Computed properties of NiAg5Au2In16 (I222)

This crystal was built from AgIn2 (I4/mcm) by replacing 25% of the Ag by Au in an ordered pattern, then rearranging the Au and Ag atoms into a pattern of space group Ibam, then replacing 16.7% of the Ag by Ni in an ordered pattern.

How was it computed?
r2SCAN: meta-GGA DFT (our DFT code), gave the structure
PBEsol: plane-wave DFT (our DFT code), relaxed for itself
SevenNet-l3i5: machine-learned potential, relaxed for itself

Computing times, on virtual CPUs of a shared AMD EPYC server
Method | k-points | One run
r2SCAN (our DFT code) | 4×4×4 | 3.3 min on 2 CPUs
r2SCAN (VASP) | 4×4×4 | not given
PBEsol (our DFT code) | 4×4×4 | 1.9 min on 2 CPUs
HSE06 (our DFT code) | 4×4×4 | 2.2 min on 16 CPUs
SevenNet-l3i5 | n/a | under 1 s on 1 CPU
One run is the wall time to compute the 24-atom cell from scratch, at fixed geometry with those k-points, plus any analysis of its bands, orbitals and charges, which differs between methods.

The properties listed below are for a state with no moment on Ni. The density of states is a broadened average over interpolated bands, and can be 20% or more from the value at the Fermi level itself.

Where are the atoms?
data_NiAg5Au2In16
_symmetry_space_group_name_H-M 'I222'
_symmetry_Int_Tables_number 23
_cell_length_a 9.547
_cell_length_b 9.571
_cell_length_c 11.5
_cell_angle_alpha 90
_cell_angle_beta 90
_cell_angle_gamma 90
loop_
_atom_site_label
_atom_site_fract_x
_atom_site_fract_y
_atom_site_fract_z
Au1 0 0 0.5
Ni1 0 0 0
Ag1 0 0.5 0.2471
Ag2 0 0 0.2467
Au2 0.5 0 0
Ag3 0 0.5 0
In1 0.2406 0.0901 0.1158
In2 0.2515 0.4033 0.1262
In3 0.0937 0.25 0.3747
In4 0.0915 0.7604 0.1161

What is known of its stability?
At 0 K, SevenNet-l3i5 finds no imaginary vibration at the zone centre. Its r2SCAN energy of mixing from Ag3AuIn8 and Ni3AuIn8 in the Ibam structure is +7 meV/atom.

What does the calculation predict?
Method | Formation energy (eV/atom) | Volume per atom (Å³) | Density of states within 0.4 eV of E_F (states/eV per atom)
r2SCAN | −0.087 | 21.89 | 0.37
PBEsol | −0.093 | 21.28 | 0.38
SevenNet-l3i5 | −0.091 | 22.84 | n/a

It has no band gap in r2SCAN. It has none in HSE06 either.